Relaxed structures: Sb2Te3

Sheets with different numbers of (0001) layers were taken from layered Sb2Te3, stacked as in the bulk. Each sheet stands free in vacuum, and its atoms and in-plane lattice relaxed.

Sb2Te3 (P-3m1), relaxed in rVV10 (our DFT code):
{"group": "P-3m1", "cell": {"a": 4.358, "c": 10.606}, "sites": [["Sb", "2d", "1/3", "2/3", 0.1909], ["Te", "1a", 0, 0, 0], ["Te", "2d", "1/3", "2/3", 0.6457]]}

Sb2Te3 (P-3m1), relaxed in optB88-vdW (CP2K):
{"group": "P-3m1", "cell": {"a": 4.372, "c": 10.737}, "sites": [["Sb", "2d", "1/3", "2/3", 0.1892], ["Te", "1a", 0, 0, 0], ["Te", "2d", "1/3", "2/3", 0.6489]]}

A sheet of Sb2Te3 (P-3m1), 1 layer, relaxed in r2SCAN+D3(BJ) (our DFT code):
5
Lattice="4.2611 0 0 -2.1306 3.6902 0 0 0 20.5147" pbc="T T F"
Te 0 2.46 6.57
Sb 2.131 1.23 8.269
Te 0 0 10.257
Sb 0 2.46 12.245
Te 2.131 1.23 13.945

A sheet of Sb2Te3 (P-3m1), 1 layer, relaxed in rVV10 (our DFT code):
5
Lattice="4.3434 0 0 -2.1717 3.7615 0 0 0 20.5147" pbc="T T F"
Te 0 2.508 6.496
Sb 2.172 1.254 8.222
Te 0 0 10.257
Sb 0 2.508 12.292
Te 2.172 1.254 14.019

A sheet of Sb2Te3 (P-3m1), 1 layer, relaxed in SCAN+rVV10 (VASP):
5
Lattice="4.2561 0 0 -2.1281 3.6859 0 0 0 20.5147" pbc="T T F"
Te 0 2.457 6.563
Sb 2.128 1.229 8.275
Te 0 0 10.257
Sb 0 2.457 12.239
Te 2.128 1.229 13.952

A sheet of Sb2Te3 (P-3m1), 1 layer, relaxed in HSE06+D3 (VASP):
5
Lattice="4.244 0 0 -2.122 3.6754 0 0 0 20.5147" pbc="T T F"
Te 0 2.45 6.592
Sb 2.122 1.225 8.277
Te 0 0 10.257
Sb 0 2.45 12.238
Te 2.122 1.225 13.922

A sheet of Sb2Te3 (P-3m1), 1 layer, relaxed in optB88-vdW (CP2K):
5
Lattice="4.3558 0 0 -2.1779 3.7723 0 0 0 20.5147" pbc="T T F"
Te 0 2.515 6.48
Sb 2.178 1.257 8.216
Te 0 0 10.257
Sb 0 2.515 12.298
Te 2.178 1.257 14.034

A sheet of Sb2Te3 (P-3m1), 2 layers, relaxed in r2SCAN+D3(BJ) (our DFT code):
10
Lattice="4.2616 0 0 -2.1308 3.6907 0 0 0 31.1256" pbc="T T F"
Te 0 2.46 6.578
Sb 2.131 1.23 8.276
Te 0 0 10.266
Sb 0 2.46 12.247
Te 2.131 1.23 13.953
Te 0 2.46 17.173
Sb 2.131 1.23 18.878
Te 0 0 20.86
Sb 0 2.46 22.849
Te 2.131 1.23 24.547

A sheet of Sb2Te3 (P-3m1), 2 layers, relaxed in rVV10 (our DFT code):
10
Lattice="4.3505 0 0 -2.1752 3.7676 0 0 0 31.1256" pbc="T T F"
Te 0 2.512 6.503
Sb 2.175 1.256 8.224
Te 0 0 10.261
Sb 0 2.512 12.286
Te 2.175 1.256 14.026
Te 0 2.512 17.1
Sb 2.175 1.256 18.839
Te 0 0 20.864
Sb 0 2.512 22.902
Te 2.175 1.256 24.622

A sheet of Sb2Te3 (P-3m1), 2 layers, relaxed in SCAN+rVV10 (VASP):
10
Lattice="4.2607 0 0 -2.1303 3.6898 0 0 0 31.1256" pbc="T T F"
Te 0 2.46 6.59
Sb 2.13 1.23 8.299
Te 0 0 10.28
Sb 0 2.46 12.252
Te 2.13 1.23 13.977
Te 0 2.46 17.149
Sb 2.13 1.23 18.873
Te 0 0 20.845
Sb 0 2.46 22.826
Te 2.13 1.23 24.535

A sheet of Sb2Te3 (P-3m1), 2 layers, relaxed in HSE06+D3 (VASP):
10
Lattice="4.2422 0 0 -2.1211 3.6738 0 0 0 31.1256" pbc="T T F"
Te 0 2.449 6.601
Sb 2.121 1.225 8.286
Te 0 0 10.266
Sb 0 2.449 12.242
Te 2.121 1.225 13.932
Te 0 2.449 17.194
Sb 2.121 1.225 18.884
Te 0 0 20.859
Sb 0 2.449 22.84
Te 2.121 1.225 24.525

A sheet of Sb2Te3 (P-3m1), 2 layers, relaxed in optB88-vdW (CP2K):
10
Lattice="4.3637 0 0 -2.1818 3.779 0 0 0 31.1256" pbc="T T F"
Te 0 2.519 6.418
Sb 2.182 1.26 8.15
Te 0 0 10.192
Sb 0 2.519 12.226
Te 2.182 1.26 13.971
Te 0 2.519 17.155
Sb 2.182 1.26 18.9
Te 0 0 20.934
Sb 0 2.519 22.976
Te 2.182 1.26 24.708

A sheet of Sb2Te3 (P-3m1), 3 layers, relaxed in r2SCAN+D3(BJ) (our DFT code):
15
Lattice="4.2614 0 0 -2.1307 3.6905 0 0 0 41.7366" pbc="T T F"
Te 0 2.46 6.582
Sb 2.131 1.23 8.28
Te 0 0 10.269
Sb 0 2.46 12.251
Te 2.131 1.23 13.957
Te 0 2.46 17.18
Sb 2.131 1.23 18.885
Te 0 0 20.868
Sb 0 2.46 22.852
Te 2.131 1.23 24.557
Te 0 2.46 27.779
Sb 2.131 1.23 29.485
Te 0 0 31.467
Sb 0 2.46 33.457
Te 2.131 1.23 35.155

A sheet of Sb2Te3 (P-3m1), 3 layers, relaxed in rVV10 (our DFT code):
15
Lattice="4.3532 0 0 -2.1766 3.77 0 0 0 41.7366" pbc="T T F"
Te 0 2.513 6.517
Sb 2.177 1.257 8.236
Te 0 0 10.272
Sb 0 2.513 12.294
Te 2.177 1.257 14.033
Te 0 2.513 17.105
Sb 2.177 1.257 18.841
Te 0 0 20.868
Sb 0 2.513 22.895
Te 2.177 1.257 24.631
Te 0 2.513 27.704
Sb 2.177 1.257 29.442
Te 0 0 31.465
Sb 0 2.513 33.501
Te 2.177 1.257 35.22

A sheet of Sb2Te3 (P-3m1), 3 layers, relaxed in SCAN+rVV10 (VASP):
15
Lattice="4.2603 0 0 -2.1302 3.6895 0 0 0 41.7366" pbc="T T F"
Te 0 2.46 6.594
Sb 2.13 1.23 8.302
Te 0 0 10.283
Sb 0 2.46 12.257
Te 2.13 1.23 13.982
Te 0 2.46 17.167
Sb 2.13 1.23 18.89
Te 0 0 20.868
Sb 0 2.46 22.846
Te 2.13 1.23 24.569
Te 0 2.46 27.754
Sb 2.13 1.23 29.479
Te 0 0 31.453
Sb 0 2.46 33.435
Te 2.13 1.23 35.142

A sheet of Sb2Te3 (P-3m1), 3 layers, relaxed in HSE06+D3 (VASP):
15
Lattice="4.2422 0 0 -2.1211 3.6738 0 0 0 41.7366" pbc="T T F"
Te 0 2.449 6.612
Sb 2.121 1.225 8.297
Te 0 0 10.277
Sb 0 2.449 12.253
Te 2.121 1.225 13.943
Te 0 2.449 17.204
Sb 2.121 1.225 18.893
Te 0 0 20.868
Sb 0 2.449 22.843
Te 2.121 1.225 24.533
Te 0 2.449 27.794
Sb 2.121 1.225 29.484
Te 0 0 31.46
Sb 0 2.449 33.44
Te 2.121 1.225 35.125

A sheet of Sb2Te3 (P-3m1), 3 layers, relaxed in optB88-vdW (CP2K):
15
Lattice="4.3699 0 0 -2.1849 3.7844 0 0 0 41.7366" pbc="T T F"
Te 0 2.523 6.405
Sb 2.185 1.261 8.134
Te 0 0 10.173
Sb 0 2.523 12.2
Te 2.185 1.261 13.943
Te 0 2.523 17.099
Sb 2.185 1.261 18.839
Te 0 0 20.868
Sb 0 2.523 22.898
Te 2.185 1.261 24.637
Te 0 2.523 27.794
Sb 2.185 1.261 29.536
Te 0 0 31.563
Sb 0 2.523 33.603
Te 2.185 1.261 35.332
